Relaxed structures: InCrGaF6

One point defect at a time was put into InCrGaF6: F interstitial; Ga interstitial; In interstitial. The perfect cell has 27 atoms. Its lattice was held, and the atoms relaxed.

A neutral F interstitial in InCrGaF6 (C2), 27-atom cell, spin-polarized, relaxed in HSE06:
28
Lattice="2.9358 4.5611 -6.0169 2.9358 -4.5611 -6.0169 -5.5449 0 -6.003" pbc="T T T"
F -1.35 -0.204 -14.097
F 3.557 0.073 -14.083
F -1.503 -2.946 -14.019
F -1.208 2.808 -13.884
In 0.788 -0.444 -12.422
F -1.133 -1.772 -10.288
F -3.27 -0.118 -10.257
F 1.796 -2.615 -10.017
F -0.503 1.501 -10.019
F 2.378 0.018 -9.671
Cr -2.535 1.642 -9.656
F 2.002 2.664 -9.35
Cr 0.024 -2.961 -9.167
Ga -2.657 -1.513 -9.135
Ga 0.133 3.029 -9.091
Ga 3.036 -1.653 -8.92
F -1.848 3.336 -8.936
Cr 3.257 1.387 -8.661
F -1.723 -2.908 -8.184
F -1.936 -0.165 -8.138
F 1.718 -1.684 -7.645
F -0.134 2.25 -7.445
F 2.287 1.219 -7.13
In 0.174 0.117 -6.277
In -5.394 0.15 -6.232
F -2.904 -0.374 -4.501
F 1.367 2.673 -4.269
F 1.728 -2.78 -4.013

A neutral F interstitial in InCrGaF6 (C2), 27-atom cell, spin-polarized, relaxed in PBEsol:
28
Lattice="2.964 4.5075 -5.8511 2.964 -4.5075 -5.8511 -5.4933 0 -5.7862" pbc="T T T"
F 3.641 0.091 -13.683
F -1.257 -0.205 -13.595
F -1.431 -2.916 -13.425
F -1.133 2.794 -13.402
In 0.942 -0.608 -12.053
F -1.038 -1.684 -9.964
F -3.185 -0.08 -10.013
F 1.807 -2.615 -9.719
F -0.476 1.443 -9.747
Cr -2.444 1.692 -9.533
F 2.426 -0.005 -9.416
F 2.063 2.641 -9.147
Cr 0.061 -2.878 -8.85
Ga 0.207 3.01 -8.864
Ga -2.604 -1.457 -8.826
F -1.796 3.379 -8.817
Ga 3.059 -1.665 -8.579
Cr 3.302 1.37 -8.415
F -1.654 -2.869 -7.884
F -1.917 -0.107 -7.807
F 1.679 -1.64 -7.358
F -0.166 2.267 -7.206
F 2.275 1.226 -6.918
In 0.169 0.074 -6.086
In -5.097 0.045 -5.81
F -2.817 -0.4 -4.506
F 1.333 2.559 -4.14
F 1.751 -2.74 -3.926

A neutral F interstitial in InCrGaF6 (C2), 27-atom cell, spin-polarized, relaxed in r2SCAN:
28
Lattice="2.945 4.5066 -5.8902 2.945 -4.5066 -5.8902 -5.5056 0 -5.8489" pbc="T T T"
F 3.549 0.076 -13.751
F -1.275 -0.211 -13.72
F -1.157 2.818 -13.525
In 0.897 -0.529 -12.176
F -1.113 -1.735 -10.091
F -3.249 -0.101 -10.1
F -0.477 1.475 -9.851
F 1.806 -2.611 -9.757
Cr -2.489 1.667 -9.572
F 2.356 0 -9.401
F 2.023 2.653 -9.142
Cr 0.025 -2.898 -8.941
Ga -2.643 -1.47 -8.941
Ga 0.165 3.001 -8.919
F -1.815 3.352 -8.815
Ga 3.064 -1.66 -8.67
Cr 3.269 1.376 -8.432
F -1.723 -2.876 -7.987
F -1.906 -0.116 -7.97
F -4.337 1.56 -7.773
F 1.795 -1.7 -7.351
F -0.15 2.2 -7.287
F 2.292 1.218 -6.892
In 0.178 0.059 -6.155
In -5.21 0.137 -5.993
F -2.853 -0.35 -4.467
F 1.329 2.636 -4.2
F 1.7 -2.743 -3.94

A neutral Ga interstitial in InCrGaF6 (C2), 27-atom cell, spin-polarized, relaxed in HSE06:
28
Lattice="2.9358 4.5611 -6.0169 2.9358 -4.5611 -6.0169 -5.5449 0 -6.003" pbc="T T T"
In 0.135 -0.35 -11.673
Ga -2.758 -1.726 -11.449
F 2.433 -0.184 -10.127
F -1.061 1.58 -10.098
F 1.539 2.663 -9.969
F -0.609 4.259 -9.949
F 2.127 -2.888 -9.748
F -0.282 -1.531 -9.548
Cr -2.728 1.421 -9.158
Cr 2.933 1.494 -9.093
Ga 3.181 -1.508 -9.005
Ga -0.016 2.869 -8.907
Ga -2.42 -2.063 -8.738
Cr 0.422 -3.068 -8.607
F 4.012 0.017 -8.234
F -2.2 -0.042 -8.102
F -4.297 1.663 -8.07
F -1.758 2.687 -8.034
F 0.678 1.548 -7.864
F 3.524 2.817 -7.794
F 0.779 4.25 -7.799
F 1.919 -1.457 -7.639
F -1.121 -2.759 -7.393
In 2.996 4.282 -6.151
In -0.379 -0.165 -5.916
F 0.956 -2.223 -5.175
F 2.075 0.256 -4.405
F 1.829 2.836 -4.101

A neutral Ga interstitial in InCrGaF6 (C2), 27-atom cell, spin-polarized, relaxed in PBEsol:
28
Lattice="2.964 4.5075 -5.8511 2.964 -4.5075 -5.8511 -5.4933 0 -5.7862" pbc="T T T"
F -1.393 0.049 -13.825
In -2.444 4.283 -11.694
In 0.158 -0.356 -11.322
Ga -2.64 -1.737 -11.058
F 2.457 -0.155 -9.894
F -1.011 1.527 -9.829
F 1.604 2.639 -9.717
F -0.584 4.208 -9.731
F 2.101 -2.859 -9.477
F -0.172 -1.41 -9.158
Cr -2.674 1.39 -8.875
Cr 2.987 1.486 -8.858
Ga 3.215 -1.491 -8.778
Ga 0.032 2.838 -8.653
Ga -2.444 -2.086 -8.382
Cr 0.443 -2.998 -8.313
F -2.159 -0.048 -7.779
F -4.244 1.624 -7.788
F -1.718 2.676 -7.764
F 0.735 1.52 -7.598
F 3.611 2.81 -7.6
F 0.819 4.226 -7.548
F 2.009 -1.378 -7.348
F -1.051 -2.776 -7.07
In -0.27 -0.178 -5.799
F 1.005 -2.268 -5.018
F 2.103 0.189 -4.337
F 1.817 2.779 -4.072

A neutral Ga interstitial in InCrGaF6 (C2), 27-atom cell, spin-polarized, relaxed in r2SCAN:
28
Lattice="2.945 4.5066 -5.8902 2.945 -4.5066 -5.8902 -5.5056 0 -5.8489" pbc="T T T"
F -1.44 0.042 -13.914
In -2.479 4.284 -11.82
In 0.133 -0.401 -11.384
Ga -2.698 -1.727 -11.155
F 2.459 -0.166 -9.95
F -1.034 1.526 -9.925
F 1.567 2.658 -9.802
F -0.605 4.211 -9.766
F 2.122 -2.862 -9.502
F -0.206 -1.432 -9.22
Cr -2.701 1.378 -8.965
Cr 2.971 1.505 -8.921
Ga 3.203 -1.476 -8.814
Ga 0.012 2.82 -8.734
Ga -2.396 -2.096 -8.506
Cr 0.451 -3.014 -8.338
F -2.2 -0.099 -7.901
F -4.255 1.635 -7.858
F -1.717 2.638 -7.846
F 0.728 1.476 -7.731
F 3.55 2.855 -7.646
F 0.788 4.174 -7.594
F 1.97 -1.371 -7.42
F -1.095 -2.73 -7.141
In -0.337 -0.142 -5.809
F 0.957 -2.192 -5.101
F 2.049 0.213 -4.375
F 1.819 2.795 -4.068

A neutral In interstitial in InCrGaF6 (C2), 27-atom cell, spin-polarized, relaxed in HSE06:
28
Lattice="2.9358 4.5611 -6.0169 2.9358 -4.5611 -6.0169 -5.5449 0 -6.003" pbc="T T T"
F 1.326 -1.222 -14.331
F 3.68 0.086 -14.088
F -1.582 2.378 -13.824
In 0.382 0.1 -11.927
In -2.753 -0.938 -11.194
F -0.293 -1.915 -10.679
F 2.458 -0.345 -10.25
F -0.605 1.608 -9.929
F 1.852 2.719 -9.82
Cr 0.22 -3.094 -9.352
Cr 3.101 1.277 -9.154
Ga 2.949 -1.793 -9.067
Ga 0.164 2.997 -8.975
F -3.011 -0.279 -8.863
F -1.448 -2.845 -8.566
Cr -2.644 1.65 -8.507
F 1.129 -1.679 -8.362
F 3.75 -0.334 -8.166
F 3.441 -2.899 -7.679
F 0.739 1.983 -7.547
Ga -2.655 -1.589 -7.237
F -1.902 1.174 -6.811
In -0.122 0.043 -6.182
In 2.604 4.357 -5.986
F 1.73 -2.87 -4.732
F -3.188 -0.144 -4.265
F -0.89 1.428 -4.081
F 1.632 2.35 -3.935

A neutral In interstitial in InCrGaF6 (C2), 27-atom cell, spin-polarized, relaxed in PBEsol:
28
Lattice="2.964 4.5075 -5.8511 2.964 -4.5075 -5.8511 -5.4933 0 -5.7862" pbc="T T T"
F 1.373 -1.217 -13.854
F 3.78 0.086 -13.614
F -1.626 2.378 -13.346
In 0.409 0.134 -11.628
In -2.614 -0.951 -10.886
F -0.261 -1.897 -10.392
F 2.528 -0.321 -10.045
F -0.569 1.559 -9.63
F 1.888 2.682 -9.564
Cr 0.288 -3.044 -9.049
Cr 3.113 1.265 -8.908
Ga 3.027 -1.765 -8.848
Ga 0.205 2.951 -8.668
F -3.042 -0.269 -8.598
Cr -2.589 1.607 -8.258
F -1.345 -2.762 -8.205
F 1.21 -1.598 -8.115
F 3.917 -0.29 -8.014
F 3.5 -2.828 -7.411
F 0.79 1.956 -7.224
Ga -2.666 -1.534 -6.914
F -1.855 1.067 -6.609
In -0.001 -0.013 -5.99
In 2.664 4.296 -5.79
F 1.765 -2.832 -4.562
F -3.196 -0.141 -4.117
F -0.86 1.381 -3.986
F 1.67 2.28 -3.912

A neutral In interstitial in InCrGaF6 (C2), 27-atom cell, spin-polarized, relaxed in r2SCAN:
28
Lattice="2.945 4.5066 -5.8902 2.945 -4.5066 -5.8902 -5.5056 0 -5.8489" pbc="T T T"
F 1.344 -1.179 -14.035
F 3.688 0.121 -13.715
F -1.458 2.312 -13.476
In 5.583 -0.171 -11.741
In 0.318 0.134 -11.631
In -2.755 -0.829 -10.976
F -0.271 -1.894 -10.516
F 2.482 -0.336 -10.083
F -0.514 1.51 -9.629
F 1.903 2.717 -9.536
Cr 0.232 -3.053 -9.165
Cr 3.149 1.254 -8.962
Ga 2.968 -1.787 -8.91
Ga 0.198 2.957 -8.708
F -2.989 -0.289 -8.635
F -1.48 -2.785 -8.436
Cr -2.622 1.636 -8.298
F 1.147 -1.614 -8.206
F 3.879 -0.359 -8.065
F 3.412 -2.874 -7.486
F 0.752 1.991 -7.247
Ga -2.538 -1.621 -7.054
F -1.852 1.211 -6.612
In -0.135 -0.018 -6.031
F 1.741 -2.782 -4.665
F -3.146 -0.181 -4.181
F -0.888 1.361 -4.011
F 1.619 2.238 -3.908
